Relaxed structures: HfZr3N2

In HfZr3N2, one Hf atom in 4 was replaced by Nb, Mo or Sn. All runs used one cell of 24 atoms, in which the atoms and the lattice relaxed.

HfZr3N2 (Cmmm), relaxed in GAM (VASP):
{"group": "Cmmm", "cell": {"a": 7.618, "b": 7.693, "c": 6.618}, "sites": [["Hf", "4h", 0.2051, 0.5, 0.5], ["N", "2a", 0, 0, 0], ["N", "2d", 0, 0, 0.5], ["N", "4l", 0, 0.5, 0.2571], ["Zr", "4g", 0.2039, 0.5, 0], ["Zr", "8n", 0, 0.2045, 0.2506]]}

HfZr3N2 (Cmmm), relaxed in HSE06 (our DFT code):
{"group": "Cmmm", "cell": {"a": 7.582, "b": 7.628, "c": 6.553}, "sites": [["Hf", "4h", 0.2038, 0.5, 0.5], ["N", "2a", 0, 0, 0], ["N", "2d", 0, 0, 0.5], ["N", "4l", 0, 0.5, 0.2546], ["Zr", "4g", 0.2027, 0.5, 0], ["Zr", "8n", 0, 0.2028, 0.2504]]}

Nb substituting for Hf in HfZr3N2 (Cmmm), 1 in 4, relaxed in r2SCAN (our DFT code):
{"group": "Imm2", "cell": {"a": 7.662, "b": 13.123, "c": 7.551}, "sites": [["Hf", "2a", 0, 0, 0.7038], ["Hf", "2b", 0, 0.5, 0.2952], ["Hf", "2b", 0, 0.5, 0.7036], ["N", "2a", 0, 0, 0.0031], ["N", "2b", 0, 0.5, 0.9991], ["N", "4d", 0, 0.1216, 0.5002], ["N", "4d", 0, 0.2498, 0.9996], ["N", "4d", 0, 0.3779, 0.4993], ["Nb", "2a", 0, 0, 0.296], ["Zr", "4d", 0, 0.2495, 0.7027], ["Zr", "4d", 0, 0.25, 0.2966], ["Zr", "8e", 0.2036, 0.1245, 0.0034], ["Zr", "8e", 0.2049, 0.3758, 0.9973]]}

Nb substituting for Hf in HfZr3N2 (Cmmm), 1 in 4, relaxed in PBEsol (our DFT code):
{"group": "Imm2", "cell": {"a": 7.6, "b": 13.012, "c": 7.496}, "sites": [["Hf", "2a", 0, 0, 0.7047], ["Hf", "2b", 0, 0.5, 0.2951], ["Hf", "2b", 0, 0.5, 0.7037], ["N", "2a", 0, 0, 0.0042], ["N", "2b", 0, 0.5, 0.9991], ["N", "4d", 0, 0.1217, 0.4992], ["N", "4d", 0, 0.25, 0.9994], ["N", "4d", 0, 0.3774, 0.4993], ["Nb", "2a", 0, 0, 0.2966], ["Zr", "4d", 0, 0.2492, 0.7027], ["Zr", "4d", 0, 0.2499, 0.2963], ["Zr", "8e", 0.2037, 0.1246, 0.0032], ["Zr", "8e", 0.2049, 0.3758, 0.9975]]}

Nb substituting for Hf in HfZr3N2 (Cmmm), 1 in 4, relaxed in GAM (VASP):
{"group": "Imm2", "cell": {"a": 7.693, "b": 13.198, "c": 7.575}, "sites": [["Hf", "2a", 0, 0, 0.7043], ["Hf", "2b", 0, 0.5, 0.2945], ["Hf", "2b", 0, 0.5, 0.7044], ["N", "2a", 0, 0, 0.0031], ["N", "2b", 0, 0.5, 0.9993], ["N", "4d", 0, 0.1214, 0.5002], ["N", "4d", 0, 0.2497, 0.9996], ["N", "4d", 0, 0.3783, 0.4991], ["Nb", "2a", 0, 0, 0.2955], ["Zr", "4d", 0, 0.2495, 0.7036], ["Zr", "4d", 0, 0.25, 0.2958], ["Zr", "8e", 0.2044, 0.1244, 0.0035], ["Zr", "8e", 0.2059, 0.376, 0.9971]]}

Nb substituting for Hf in HfZr3N2 (Cmmm), 1 in 4, relaxed in r2SCAN+SOC (our DFT code):
{"group": "Imm2", "cell": {"a": 7.66, "b": 13.12, "c": 7.55}, "sites": [["Hf", "2a", 0, 0, 0.7037], ["Hf", "2b", 0, 0.5, 0.2953], ["Hf", "2b", 0, 0.5, 0.7036], ["N", "2a", 0, 0, 0.0029], ["N", "2b", 0, 0.5, 0.9991], ["N", "4d", 0, 0.1216, 0.5002], ["N", "4d", 0, 0.2498, 0.9996], ["N", "4d", 0, 0.378, 0.4994], ["Nb", "2a", 0, 0, 0.296], ["Zr", "4d", 0, 0.2495, 0.7027], ["Zr", "4d", 0, 0.25, 0.2966], ["Zr", "8e", 0.2036, 0.1245, 0.0033], ["Zr", "8e", 0.2049, 0.3758, 0.9973]]}

Nb substituting for Hf in HfZr3N2 (Cmmm), 1 in 4, relaxed in HSE06 (our DFT code):
{"group": "Imm2", "cell": {"a": 7.628, "b": 13.062, "c": 7.535}, "sites": [["Hf", "2a", 0, 0, 0.2967], ["Hf", "2b", 0, 0.5, 0.2964], ["Hf", "2b", 0, 0.5, 0.7043], ["N", "2a", 0, 0, 0.9959], ["N", "2b", 0, 0.5, 0.0006], ["N", "4d", 0, 0.122, 0.5004], ["N", "4d", 0, 0.2497, 0.0007], ["N", "4d", 0, 0.3772, 0.5006], ["Nb", "2a", 0, 0, 0.7031], ["Zr", "4d", 0, 0.2494, 0.298], ["Zr", "4d", 0, 0.2499, 0.7032], ["Zr", "8e", 0.2029, 0.1246, 0.9963], ["Zr", "8e", 0.2044, 0.3757, 0.0029]]}

Mo substituting for Hf in HfZr3N2 (Cmmm), 1 in 4, relaxed in r2SCAN (our DFT code):
{"group": "Imm2", "cell": {"a": 7.658, "b": 13.1, "c": 7.513}, "sites": [["Hf", "2a", 0, 0, 0.7037], ["Hf", "2b", 0, 0.5, 0.2943], ["Hf", "2b", 0, 0.5, 0.7034], ["Mo", "2a", 0, 0, 0.2948], ["N", "2a", 0, 0, 0.0058], ["N", "2b", 0, 0.5, 0.9977], ["N", "4d", 0, 0.1209, 0.5003], ["N", "4d", 0, 0.2496, 0.9998], ["N", "4d", 0, 0.3779, 0.498], ["Zr", "4d", 0, 0.2496, 0.7027], ["Zr", "4d", 0, 0.2505, 0.2968], ["Zr", "8e", 0.2036, 0.1241, 0.0069], ["Zr", "8e", 0.2062, 0.3761, 0.9945]]}

Mo substituting for Hf in HfZr3N2 (Cmmm), 1 in 4, relaxed in PBEsol (our DFT code):
{"group": "Imm2", "cell": {"a": 7.598, "b": 12.987, "c": 7.456}, "sites": [["Hf", "2a", 0, 0, 0.705], ["Hf", "2b", 0, 0.5, 0.2942], ["Hf", "2b", 0, 0.5, 0.7033], ["Mo", "2a", 0, 0, 0.2965], ["N", "2a", 0, 0, 0.0081], ["N", "2b", 0, 0.5, 0.9977], ["N", "4d", 0, 0.1209, 0.4985], ["N", "4d", 0, 0.25, 0.9995], ["N", "4d", 0, 0.3773, 0.4981], ["Zr", "4d", 0, 0.2488, 0.7027], ["Zr", "4d", 0, 0.2503, 0.2964], ["Zr", "8e", 0.2038, 0.1242, 0.0066], ["Zr", "8e", 0.2061, 0.3761, 0.9946]]}

Mo substituting for Hf in HfZr3N2 (Cmmm), 1 in 4, relaxed in GAM (VASP):
{"group": "Imm2", "cell": {"a": 7.689, "b": 13.18, "c": 7.537}, "sites": [["Hf", "2a", 0, 0, 0.7037], ["Hf", "2b", 0, 0.5, 0.2936], ["Hf", "2b", 0, 0.5, 0.7041], ["Mo", "2a", 0, 0, 0.2944], ["N", "2a", 0, 0, 0.0055], ["N", "2b", 0, 0.5, 0.9978], ["N", "4d", 0, 0.1209, 0.5005], ["N", "4d", 0, 0.2495, 0.9999], ["N", "4d", 0, 0.3783, 0.4977], ["Zr", "4d", 0, 0.2497, 0.7038], ["Zr", "4d", 0, 0.2507, 0.296], ["Zr", "8e", 0.2044, 0.1239, 0.007], ["Zr", "8e", 0.2072, 0.3763, 0.9942]]}

Mo substituting for Hf in HfZr3N2 (Cmmm), 1 in 4, relaxed in r2SCAN+SOC (our DFT code):
{"group": "Imm2", "cell": {"a": 7.656, "b": 13.098, "c": 7.512}, "sites": [["Hf", "2a", 0, 0, 0.7036], ["Hf", "2b", 0, 0.5, 0.2943], ["Hf", "2b", 0, 0.5, 0.7033], ["Mo", "2a", 0, 0, 0.2947], ["N", "2a", 0, 0, 0.0055], ["N", "2b", 0, 0.5, 0.9976], ["N", "4d", 0, 0.1209, 0.5003], ["N", "4d", 0, 0.2497, 0.9999], ["N", "4d", 0, 0.378, 0.498], ["Zr", "4d", 0, 0.2495, 0.7027], ["Zr", "4d", 0, 0.2507, 0.2969], ["Zr", "8e", 0.2036, 0.1241, 0.0069], ["Zr", "8e", 0.2062, 0.3761, 0.9945]]}

Mo substituting for Hf in HfZr3N2 (Cmmm), 1 in 4, relaxed in HSE06 (our DFT code):
{"group": "Imm2", "cell": {"a": 7.621, "b": 13.044, "c": 7.496}, "sites": [["Hf", "2a", 0, 0, 0.2971], ["Hf", "2b", 0, 0.5, 0.2964], ["Hf", "2b", 0, 0.5, 0.7052], ["Mo", "2a", 0, 0, 0.7047], ["N", "2a", 0, 0, 0.9937], ["N", "2b", 0, 0.5, 0.002], ["N", "4d", 0, 0.1214, 0.5002], ["N", "4d", 0, 0.2495, 0.0004], ["N", "4d", 0, 0.3772, 0.5019], ["Zr", "4d", 0, 0.2497, 0.2981], ["Zr", "4d", 0, 0.2508, 0.7029], ["Zr", "8e", 0.2029, 0.1241, 0.9925], ["Zr", "8e", 0.2056, 0.376, 0.0059]]}

Sn substituting for Hf in HfZr3N2 (Cmmm), 1 in 4, relaxed in r2SCAN (our DFT code):
{"group": "Imm2", "cell": {"a": 7.604, "b": 13.204, "c": 7.697}, "sites": [["Hf", "2a", 0, 0, 0.2915], ["Hf", "2a", 0, 0, 0.6985], ["Hf", "2b", 0, 0.5, 0.6912], ["N", "2a", 0, 0, 0.9911], ["N", "2b", 0, 0.5, 0.9683], ["N", "4d", 0, 0.1215, 0.4971], ["N", "4d", 0, 0.2495, 0.0053], ["N", "4d", 0, 0.3645, 0.5236], ["Sn", "2b", 0, 0.5, 0.2793], ["Zr", "4d", 0, 0.2443, 0.71], ["Zr", "4d", 0, 0.2493, 0.2989], ["Zr", "8e", 0.2035, 0.3765, 0.0015], ["Zr", "8e", 0.2062, 0.1248, 0.0011]]}

Sn substituting for Hf in HfZr3N2 (Cmmm), 1 in 4, relaxed in PBEsol (our DFT code):
{"group": "Imm2", "cell": {"a": 7.543, "b": 13.084, "c": 7.641}, "sites": [["Hf", "2a", 0, 0, 0.2998], ["Hf", "2a", 0, 0, 0.7082], ["Hf", "2b", 0, 0.5, 0.308], ["N", "2a", 0, 0, 0.0073], ["N", "2b", 0, 0.5, 0.0303], ["N", "4d", 0, 0.1217, 0.5028], ["N", "4d", 0, 0.2494, 0.9946], ["N", "4d", 0, 0.3651, 0.4782], ["Sn", "2b", 0, 0.5, 0.72], ["Zr", "4d", 0, 0.2443, 0.2901], ["Zr", "4d", 0, 0.2499, 0.701], ["Zr", "8e", 0.2033, 0.3762, 0.9993], ["Zr", "8e", 0.206, 0.125, 0.999]]}

Sn substituting for Hf in HfZr3N2 (Cmmm), 1 in 4, relaxed in GAM (VASP):
{"group": "Imm2", "cell": {"a": 7.633, "b": 13.291, "c": 7.719}, "sites": [["Hf", "2a", 0, 0, 0.2909], ["Hf", "2a", 0, 0, 0.7003], ["Hf", "2b", 0, 0.5, 0.6934], ["N", "2a", 0, 0, 0.9908], ["N", "2b", 0, 0.5, 0.9685], ["N", "4d", 0, 0.121, 0.4971], ["N", "4d", 0, 0.2491, 0.0049], ["N", "4d", 0, 0.364, 0.5228], ["Sn", "2b", 0, 0.5, 0.2832], ["Zr", "4d", 0, 0.245, 0.7101], ["Zr", "4d", 0, 0.2488, 0.2972], ["Zr", "8e", 0.2039, 0.3763, 0.0025], ["Zr", "8e", 0.2071, 0.1243, 0.9997]]}

Sn substituting for Hf in HfZr3N2 (Cmmm), 1 in 4, relaxed in r2SCAN+SOC (our DFT code):
{"group": "Imm2", "cell": {"a": 7.605, "b": 13.199, "c": 7.695}, "sites": [["Hf", "2a", 0, 0, 0.3015], ["Hf", "2a", 0, 0, 0.7084], ["Hf", "2b", 0, 0.5, 0.3089], ["N", "2a", 0, 0, 0.0088], ["N", "2b", 0, 0.5, 0.032], ["N", "4d", 0, 0.1214, 0.5029], ["N", "4d", 0, 0.2495, 0.9947], ["N", "4d", 0, 0.3645, 0.4763], ["Sn", "2b", 0, 0.5, 0.7208], ["Zr", "4d", 0, 0.2443, 0.29], ["Zr", "4d", 0, 0.2493, 0.701], ["Zr", "8e", 0.2035, 0.3765, 0.9984], ["Zr", "8e", 0.2062, 0.1247, 0.999]]}

Sn substituting for Hf in HfZr3N2 (Cmmm), 1 in 4, relaxed in HSE06 (our DFT code):
{"group": "Imm2", "cell": {"a": 7.565, "b": 13.157, "c": 7.683}, "sites": [["Hf", "2a", 0, 0, 0.292], ["Hf", "2a", 0, 0, 0.6987], ["Hf", "2b", 0, 0.5, 0.6917], ["N", "2a", 0, 0, 0.9914], ["N", "2b", 0, 0.5, 0.9695], ["N", "4d", 0, 0.122, 0.4971], ["N", "4d", 0, 0.2494, 0.0051], ["N", "4d", 0, 0.3641, 0.522], ["Sn", "2b", 0, 0.5, 0.2795], ["Zr", "4d", 0, 0.2445, 0.7095], ["Zr", "4d", 0, 0.2491, 0.2995], ["Zr", "8e", 0.2027, 0.3763, 0.0019], ["Zr", "8e", 0.2057, 0.1248, 0.0007]]}
